Relaxed structures: B4C

In B4C, every C atom was replaced by Si or Ge. Each began in the structure of B4C, and the atoms and the lattice relaxed within its symmetry.

B4C (R-3m), relaxed in r2SCAN (our DFT code):
{"group": "R-3m", "cell": {"a": 5.632, "c": 12.076}, "sites": [["B", "18h", 0.0013, 0.5007, 0.3071], ["B", "18h", 0.1079, 0.2159, 0.8861], ["C", "3b", 0, 0, 0.5], ["C", "6c", 0, 0, 0.3902]]}

B4C (R-3m), relaxed in rVV10 (VASP):
{"group": "R-3m", "cell": {"a": 5.648, "c": 12.106}, "sites": [["B", "18h", 0.0009, 0.5004, 0.3073], ["B", "18h", 0.1079, 0.2158, 0.8861], ["C", "3b", 0, 0, 0.5], ["C", "6c", 0, 0, 0.39]]}

B4C (R-3m), relaxed in r2SCAN+SOC (our DFT code):
{"group": "R-3m", "cell": {"a": 5.632, "c": 12.076}, "sites": [["B", "18h", 0.0014, 0.5007, 0.3071], ["B", "18h", 0.1079, 0.2159, 0.8861], ["C", "3b", 0, 0, 0.5], ["C", "6c", 0, 0, 0.3902]]}

B4Si (R-3m), unstable to distortion according to a learned potential, relaxed in r2SCAN (our DFT code):
{"group": "R-3m", "cell": {"a": 6.217, "c": 12.497}, "sites": [["B", "18h", 0.0325, 0.5162, 0.6928], ["B", "18h", 0.1028, 0.2056, 0.8831], ["Si", "3b", 0, 0, 0.5], ["Si", "6c", 0, 0, 0.3287]]}

B4Si (R-3m), unstable to distortion according to a learned potential, relaxed in PBEsol (GPAW):
{"group": "R-3m", "cell": {"a": 6.182, "c": 12.322}, "sites": [["B", "18h", 0.0309, 0.5155, 0.694], ["B", "18h", 0.1031, 0.2061, 0.8825], ["Si", "3b", 0, 0, 0.5], ["Si", "6c", 0, 0, 0.3219]]}

B4Si (R-3m), unstable to distortion according to a learned potential, relaxed in r2SCAN+SOC (our DFT code):
{"group": "R-3m", "cell": {"a": 6.217, "c": 12.497}, "sites": [["B", "18h", 0.0325, 0.5162, 0.6928], ["B", "18h", 0.1028, 0.2056, 0.8831], ["Si", "3b", 0, 0, 0.5], ["Si", "6c", 0, 0, 0.3287]]}

B4Ge (R-3m), unstable to distortion according to a learned potential, relaxed in r2SCAN (our DFT code):
{"group": "R-3m", "cell": {"a": 6.302, "c": 12.691}, "sites": [["B", "18h", 0.0381, 0.519, 0.6922], ["B", "18h", 0.1024, 0.2047, 0.884], ["Ge", "3b", 0, 0, 0.5], ["Ge", "6c", 0, 0, 0.3232]]}

B4Ge (R-3m), unstable to distortion according to a learned potential, relaxed in PBEsol (GPAW):
{"group": "R-3m", "cell": {"a": 6.274, "c": 12.54}, "sites": [["B", "18h", 0.0372, 0.5186, 0.6934], ["B", "18h", 0.1028, 0.2056, 0.8836], ["Ge", "3b", 0, 0, 0.5], ["Ge", "6c", 0, 0, 0.3162]]}

B4Ge (R-3m), unstable to distortion according to a learned potential, relaxed in rVV10 (VASP):
{"group": "R-3m", "cell": {"a": 6.351, "c": 12.749}, "sites": [["B", "18h", 0.0404, 0.5202, 0.6926], ["B", "18h", 0.1022, 0.2045, 0.8845], ["Ge", "3b", 0, 0, 0.5], ["Ge", "6c", 0, 0, 0.3193]]}

B4Ge (R-3m), unstable to distortion according to a learned potential, relaxed in r2SCAN+SOC (our DFT code):
{"group": "R-3m", "cell": {"a": 6.302, "c": 12.692}, "sites": [["B", "18h", 0.0381, 0.519, 0.6922], ["B", "18h", 0.1024, 0.2047, 0.884], ["Ge", "3b", 0, 0, 0.5], ["Ge", "6c", 0, 0, 0.3233]]}
